Computed properties of ZrHfTi2N4 (C2/m)

This crystal was built from ZrTi3N4 (C2/m; itself made from TiN by substitution) by replacing 33.3% of the Ti by Hf in an ordered pattern.

The geometry is from PBEsol (VASP, 520 eV cutoff) under symmetry constraints. Values from the machine-learned potential MACE-MPA-0 follow a separate relaxation.

Computing times, on virtual CPUs of a shared server
Method | k-points | One run
PBEsol (VASP) | 13×13×7 | 2.1 min on 8 CPUs
r2SCAN (VASP) | 13×13×7 | 4.6 min on 12 CPUs
MACE-MPA-0 | n/a | under 1 s on 1 CPU
One run is the wall time to compute the 8-atom cell from scratch, at fixed geometry with those k-points, plus any analysis of its bands, orbitals and charges, which differs between methods.

The density of states is a broadened average over interpolated bands, and can be 20% or more from the value at the Fermi level itself.

Monoclinic, C2/m (No. 12), with a = 10.206 Å, b = 3.102 Å, c = 5.378 Å, β = 100.1°
N 4i (0.1305, 0, 0.382), 4i (0.3676, 0, 0.127)
Hf 2d (0, 1/2, 1/2)
Ti 4i (0.7493, 0, 0.248)
Zr 2a (0, 0, 0)

At 0 K, MACE-MPA-0 finds no imaginary vibration in a supercell of 64 atoms. Its PBEsol energy of mixing from ZrTi3N4 and ZrHf3N4 in the C2/m structure is +10 meV/atom.

Method | Formation energy (eV/atom) | Volume per atom (Å³) | Bulk modulus (GPa) | Density of states within 0.4 eV of E_F (states/eV per atom)
PBEsol | −1.929 | 10.47 | n/a | 0.38
MACE-MPA-0 | −1.744 | 10.80 | 252 | n/a

It has no band gap in PBEsol.